Relaxed structures: NbP2

Biaxial strain was applied to NbP2 in the (010) plane. Positive strain is tensile. The atoms and the rest of the lattice relaxed, so that the only stress is the imposed one.

NbP2 (C2/m), relaxed in SG4 (VASP):
{"group": "C2/m", "cell": {"a": 8.8, "b": 3.223, "c": 7.471, "beta": 118.94}, "sites": [["Nb", "4i", 0.1593, 0, 0.2], ["P", "4i", 0.0974, 0.5, 0.8979], ["P", "4i", 0.134, 0, 0.5255]]}

NbP2 (C2/m), relaxed in r2SCAN+rVV10 (our DFT code):
{"group": "C2/m", "cell": {"a": 8.861, "b": 3.284, "c": 7.542, "beta": 119.06}, "sites": [["Nb", "4i", 0.1598, 0, 0.2006], ["P", "4i", 0.0968, 0.5, 0.9005], ["P", "4i", 0.1332, 0, 0.5262]]}

NbP2 (C2/m), relaxed in HSE06 (our DFT code):
{"group": "C2/m", "cell": {"a": 8.824, "b": 3.257, "c": 7.507, "beta": 119.01}, "sites": [["Nb", "4i", 0.1592, 0, 0.2002], ["P", "4i", 0.0968, 0.5, 0.8991], ["P", "4i", 0.1337, 0, 0.5256]]}

NbP2 (C2/m), relaxed in HISS (our DFT code):
{"group": "C2/m", "cell": {"a": 8.805, "b": 3.254, "c": 7.486, "beta": 119.12}, "sites": [["Nb", "4i", 0.1598, 0, 0.2005], ["P", "4i", 0.0968, 0.5, 0.9001], ["P", "4i", 0.1327, 0, 0.5257]]}

NbP2 (C2/m), relaxed in vdW-DF (SIESTA):
{"group": "C2/m", "cell": {"a": 9.044, "b": 3.354, "c": 7.648, "beta": 119.18}, "sites": [["Nb", "4i", 0.1606, 0, 0.2007], ["P", "4i", 0.0945, 0.5, 0.8978], ["P", "4i", 0.1332, 0, 0.5269]]}

NbP2 (C2/m), -1% biaxial strain in the (010) plane, relaxed in r2SCAN (our DFT code):
{"group": "C2/m", "cell": {"a": 8.782, "b": 3.313, "c": 7.482, "beta": 119.04}, "sites": [["Nb", "4i", 0.1597, 0, 0.2004], ["P", "4i", 0.0964, 0.5, 0.9001], ["P", "4i", 0.1337, 0, 0.527]]}

NbP2 (C2/m), -1% biaxial strain in the (010) plane, relaxed in PBEsol (our DFT code):
{"group": "C2/m", "cell": {"a": 8.729, "b": 3.261, "c": 7.419, "beta": 118.94}, "sites": [["Nb", "4i", 0.1595, 0, 0.1997], ["P", "4i", 0.0963, 0.5, 0.8972], ["P", "4i", 0.1346, 0, 0.5264]]}

NbP2 (C2/m), -1% biaxial strain in the (010) plane, relaxed in SG4 (VASP):
{"group": "C2/m", "cell": {"a": 8.713, "b": 3.243, "c": 7.397, "beta": 118.95}, "sites": [["Nb", "4i", 0.1594, 0, 0.1996], ["P", "4i", 0.0965, 0.5, 0.8964], ["P", "4i", 0.1344, 0, 0.526]]}

NbP2 (C2/m), -1% biaxial strain in the (010) plane, relaxed in HSE06 (our DFT code):
{"group": "C2/m", "cell": {"a": 8.747, "b": 3.269, "c": 7.428, "beta": 119.08}, "sites": [["Nb", "4i", 0.159, 0, 0.1999], ["P", "4i", 0.0969, 0.5, 0.8982], ["P", "4i", 0.134, 0, 0.5259]]}

NbP2 (C2/m), -1% biaxial strain in the (010) plane, relaxed in HISS (our DFT code):
{"group": "C2/m", "cell": {"a": 8.716, "b": 3.264, "c": 7.41, "beta": 119.11}, "sites": [["Nb", "4i", 0.1592, 0, 0.2003], ["P", "4i", 0.0979, 0.5, 0.9002], ["P", "4i", 0.1332, 0, 0.5266]]}

NbP2 (C2/m), -2% biaxial strain in the (010) plane, relaxed in r2SCAN (our DFT code):
{"group": "C2/m", "cell": {"a": 8.693, "b": 3.337, "c": 7.407, "beta": 119.04}, "sites": [["Nb", "4i", 0.1602, 0, 0.2001], ["P", "4i", 0.0951, 0.5, 0.8985], ["P", "4i", 0.1342, 0, 0.5276]]}

NbP2 (C2/m), -2% biaxial strain in the (010) plane, relaxed in PBEsol (our DFT code):
{"group": "C2/m", "cell": {"a": 8.641, "b": 3.284, "c": 7.344, "beta": 118.94}, "sites": [["Nb", "4i", 0.1598, 0, 0.1994], ["P", "4i", 0.0949, 0.5, 0.8955], ["P", "4i", 0.1351, 0, 0.527]]}

NbP2 (C2/m), -2% biaxial strain in the (010) plane, relaxed in SG4 (VASP):
{"group": "C2/m", "cell": {"a": 8.624, "b": 3.265, "c": 7.322, "beta": 118.95}, "sites": [["Nb", "4i", 0.1598, 0, 0.1992], ["P", "4i", 0.095, 0.5, 0.8947], ["P", "4i", 0.1348, 0, 0.5266]]}

NbP2 (C2/m), -2% biaxial strain in the (010) plane, relaxed in HSE06 (our DFT code):
{"group": "C2/m", "cell": {"a": 8.659, "b": 3.299, "c": 7.353, "beta": 119.08}, "sites": [["Nb", "4i", 0.16, 0, 0.1998], ["P", "4i", 0.0946, 0.5, 0.8962], ["P", "4i", 0.1343, 0, 0.527]]}

NbP2 (C2/m), -3% biaxial strain in the (010) plane, relaxed in r2SCAN (our DFT code):
{"group": "C2/m", "cell": {"a": 8.605, "b": 3.364, "c": 7.331, "beta": 119.04}, "sites": [["Nb", "4i", 0.1613, 0, 0.1998], ["P", "4i", 0.0919, 0.5, 0.8956], ["P", "4i", 0.1346, 0, 0.5278]]}

NbP2 (C2/m), -3% biaxial strain in the (010) plane, relaxed in PBEsol (our DFT code):
{"group": "C2/m", "cell": {"a": 8.553, "b": 3.313, "c": 7.269, "beta": 118.94}, "sites": [["Nb", "4i", 0.161, 0, 0.1989], ["P", "4i", 0.0916, 0.5, 0.8926], ["P", "4i", 0.1356, 0, 0.5274]]}

NbP2 (C2/m), -3% biaxial strain in the (010) plane, relaxed in SG4 (VASP):
{"group": "C2/m", "cell": {"a": 8.536, "b": 3.295, "c": 7.247, "beta": 118.95}, "sites": [["Nb", "4i", 0.161, 0, 0.1988], ["P", "4i", 0.0915, 0.5, 0.8917], ["P", "4i", 0.1353, 0, 0.527]]}

NbP2 (C2/m), -3% biaxial strain in the (010) plane, relaxed in r2SCAN+rVV10 (our DFT code):
{"group": "C2/m", "cell": {"a": 8.594, "b": 3.354, "c": 7.315, "beta": 119.05}, "sites": [["Nb", "4i", 0.1612, 0, 0.1997], ["P", "4i", 0.092, 0.5, 0.8951], ["P", "4i", 0.1347, 0, 0.5278]]}

NbP2 (C2/m), -3% biaxial strain in the (010) plane, relaxed in HSE06 (our DFT code):
{"group": "C2/m", "cell": {"a": 8.571, "b": 3.324, "c": 7.278, "beta": 119.08}, "sites": [["Nb", "4i", 0.1609, 0, 0.1993], ["P", "4i", 0.092, 0.5, 0.8937], ["P", "4i", 0.1348, 0, 0.5273]]}

NbP2 (C2/m), -3% biaxial strain in the (010) plane, relaxed in HISS (our DFT code):
{"group": "C2/m", "cell": {"a": 8.539, "b": 3.319, "c": 7.26, "beta": 119.11}, "sites": [["Nb", "4i", 0.1609, 0, 0.1995], ["P", "4i", 0.0922, 0.5, 0.8944], ["P", "4i", 0.1344, 0, 0.527]]}

NbP2 (C2/m), -3% biaxial strain in the (010) plane, relaxed in vdW-DF (SIESTA):
{"group": "C2/m", "cell": {"a": 8.773, "b": 3.423, "c": 7.417, "beta": 119.16}, "sites": [["Nb", "4i", 0.1617, 0, 0.1999], ["P", "4i", 0.0909, 0.5, 0.8932], ["P", "4i", 0.1346, 0, 0.5289]]}

NbP2 (C2/m), -3% biaxial strain in the (010) plane, other dimensions held, relaxed in r2SCAN (our DFT code):
{"group": "C2/m", "cell": {"a": 8.605, "b": 3.294, "c": 7.331, "beta": 119.04}, "sites": [["Nb", "4i", 0.1603, 0, 0.2], ["P", "4i", 0.095, 0.5, 0.8969], ["P", "4i", 0.1342, 0, 0.5273]]}

NbP2 (C2/m), -3% biaxial strain in the (010) plane, other dimensions held, relaxed in PBEsol (our DFT code):
{"group": "C2/m", "cell": {"a": 8.553, "b": 3.241, "c": 7.269, "beta": 118.94}, "sites": [["Nb", "4i", 0.1603, 0, 0.1991], ["P", "4i", 0.0937, 0.5, 0.8928], ["P", "4i", 0.1349, 0, 0.5263]]}

NbP2 (C2/m), -3% biaxial strain in the (010) plane, other dimensions held, relaxed in SG4 (VASP):
{"group": "C2/m", "cell": {"a": 8.536, "b": 3.223, "c": 7.247, "beta": 118.95}, "sites": [["Nb", "4i", 0.1599, 0, 0.1991], ["P", "4i", 0.0945, 0.5, 0.8926], ["P", "4i", 0.1347, 0, 0.5262]]}

NbP2 (C2/m), -3% biaxial strain in the (010) plane, other dimensions held, relaxed in HSE06 (our DFT code):
{"group": "C2/m", "cell": {"a": 8.571, "b": 3.257, "c": 7.278, "beta": 119.08}, "sites": [["Nb", "4i", 0.1603, 0, 0.1996], ["P", "4i", 0.0939, 0.5, 0.8941], ["P", "4i", 0.1343, 0, 0.5265]]}
